Crystal record: Zr3TiGaAl3 (Pm)

Zr3TiGaAl3 was built from Ti4GaAl3 (Pmmm; itself made from TiAl by substitution) by replacing 75% of the Ti by Zr in an ordered pattern.

Method
PBE: plane-wave DFT, gave the structure
MACE-MPA-0: machine-learned potential, relaxed for itself
r2SCAN: meta-GGA DFT, relaxed for itself

Computing times, on virtual CPUs of a shared Intel Xeon (Granite Rapids) server
Method | k-points | One run
PBE | 13×6×5 | 2.2 min on 1 CPU
r2SCAN | 13×6×5 | 3.5 min on 1 CPU
MACE-MPA-0 | n/a | under 1 s on 1 CPU
One run is the wall time to compute the 8-atom cell from scratch, at fixed geometry with those k-points, plus any analysis of its bands, orbitals and charges, which differs between methods.

The density of states is a broadened average over interpolated bands, and can be 20% or more from the value at the Fermi level itself.

Structure
{"space_group": "Pm (No. 6)", "abc_angstrom": [5.992, 3.004, 8.208], "angles": [90, 90.01, 90], "sites": [["Al", "1a", 0.0066, 0, 0.9933], ["Al", "1a", 0.0146, 0, 0.5068], ["Al", "1a", 0.4935, 0, 0.9936], ["Zr", "1b", 0.7498, 0.5, 0.2546], ["Zr", "1b", 0.7488, 0.5, 0.7457], ["Zr", "1b", 0.2506, 0.5, 0.2499], ["Ti", "1b", 0.2509, 0.5, 0.7499], ["Ga", "1a", 0.4852, 0, 0.5061]]}

Stability
At 0 K, MACE-MPA-0 finds no imaginary vibration in a supercell of 64 atoms. Its PBE energy of mixing from Ti4GaAl3 and Zr4GaAl3 in the Pmmm structure is +18 meV/atom.

Properties
Property | PBE | MACE-MPA-0 | r2SCAN
Formation energy (eV/atom) | −0.437 | −0.434 | −0.481
Volume per atom (Å³) | 18.47 | 18.42 | 18.31
Bulk modulus (GPa) | n/a | 108 | n/a
Density of states within 0.4 eV of E_F (states/eV per atom) | 0.75 | n/a | 0.68

It has no band gap in PBE, and the states at the Fermi level are mainly Zr d and Ti d.